Computed properties of Pb2HgI6 (P3m1)

Pb2HgI6 was built from Pb2CdI6 (P3m1; itself made from PbI2 by substitution) by replacing Cd by Hg.

How was it computed?
The geometry is from rev-vdW-DF2 (Quantum ESPRESSO, 45 Ry cutoff) under symmetry constraints. Single-point runs followed with the hybrid HSE06@PBE (GPAW) and r2SCAN (VASP).

Computing times, on virtual CPUs of a shared server
Method | k-points | One run
rev-vdW-DF2 (Quantum ESPRESSO) | 7×7×1 | 2.3 min on 6 CPUs
r2SCAN (VASP) | 7×7×1 | not given
HSE06@PBE (GPAW) | 4×4×1 | not given
One run is the wall time to compute the 9-atom cell from scratch, at fixed geometry with those k-points, plus any analysis of its bands, orbitals and charges, which differs between methods.

A machine-learned potential finds that this structure, once disturbed, distorts and gains at least 15 meV per atom. Spin-orbit coupling is left out of the properties listed below, though the crystal holds Hg, I and Pb. The formation energy's elemental references include the I2 molecule.

Where are the atoms?
data_Pb2HgI6
_symmetry_space_group_name_H-M 'P3m1'
_symmetry_Int_Tables_number 156
_cell_length_a 4.473
_cell_length_b 4.473
_cell_length_c 21.069
_cell_angle_alpha 90
_cell_angle_beta 90
_cell_angle_gamma 120
loop_
_atom_site_label
_atom_site_fract_x
_atom_site_fract_y
_atom_site_fract_z
Hg1 0.3333 0.6667 0.9995
I1 0.6667 0.3333 0.5792
I2 0.6667 0.3333 0.9193
I3 0.3333 0.6667 0.4214
I4 0 0 0.0796
I5 0 0 0.7644
I6 0.6667 0.3333 0.2361
Pb1 0 0 0.3287
Pb2 0.3333 0.6667 0.6718

What does the calculation predict?
Property | Method and value
Band gap (eV) | rev-vdW-DF2 gives 1.23, HSE06@PBE gives 1.93, r2SCAN gives 1.48
Formation energy (eV/atom) | rev-vdW-DF2 gives −0.775
Volume per atom (Å³) | rev-vdW-DF2 gives 40.56

In rev-vdW-DF2 the gap is indirect; the valence edge is mainly I p; the conduction edge is mainly I p and Hg s. Local-orbital LDA in the program SIESTA disagrees on the volume per atom, giving 37.40 Å³.